Sc2PtCuAl4 (Amm2)

The starting structure is a calculated one from the Open Quantum Materials Database.

Method
The geometry is from r2SCAN (our DFT code, 500 eV cutoff) under symmetry constraints. Values from PBEsol (our DFT code) follow a separate relaxation.

Computing times, on virtual CPUs of a shared AMD EPYC server
Method | k-points | One run
r2SCAN (our DFT code) | 6×10×10 | 1.9 min on 1 CPU
PBEsol (our DFT code) | 6×10×10 | 74 s on 1 CPU
r2SCAN+SOC (our DFT code) | 6×10×10 | 2.3 min on 2 CPUs
TM (VASP) | 6×10×10 | not given
HSE06 (our DFT code) | 5×8×8 | 85 s on 6 CPUs
One run is the wall time to compute the 8-atom cell from scratch, at fixed geometry with those k-points, plus any analysis of its bands, orbitals and charges, which differs between methods.

The resistivity is only the part that phonons cause in a perfect, ordered crystal, by the Boltzmann equation with harmonic phonons and no thermal expansion. In tests, half of 74 compounds measured 1.1 to 2 times r2SCAN's value, or 1.2 to 2.1 times PBEsol's, in part from their defects. A quarter measured more, carbides often several times as much, and a few about a third less than was computed. Spin-orbit coupling is left out, and can matter with Pt: in tests with Ta, W, Re, Ir and Pt, leaving it out put the resistivity 4 to 36% low. The mean over directions is the inverse of the mean conductivity, and is near a polycrystal's value.

Structure
The crystal is orthorhombic (Amm2). Its primitive cell in POSCAR format:
Sc2PtCuAl4
1.0
6.6628 0 0
0 2.0709 4.8589
0 -2.0709 4.8589
Al Sc Cu Pt
4 2 1 1
Direct
0.2034 0.7147 0.7147
0.7966 0.7147 0.7147
0.3042 0.4368 0.4368
0.6958 0.4368 0.4368
0 0.0013 0.0013
0.5 0.1469 0.1469
0.5 0.8683 0.8683
0 0.2827 0.2827

Properties
Formation energy (eV/atom): r2SCAN gives −0.786, PBEsol gives −0.730
Volume per atom (Å³): r2SCAN gives 16.76, PBEsol gives 16.54
Resistivity from phonons at 300 K (mean over directions), in μΩ cm: r2SCAN gives 23.5, PBEsol gives 25.4
Bulk modulus (GPa): PBEsol gives 115

It has no band gap in r2SCAN, and the states at the Fermi level are mainly Sc d and Al p. It has none in HSE06 either.

Stability
At 0 K, r2SCAN finds no imaginary vibration in a supercell of 256 atoms.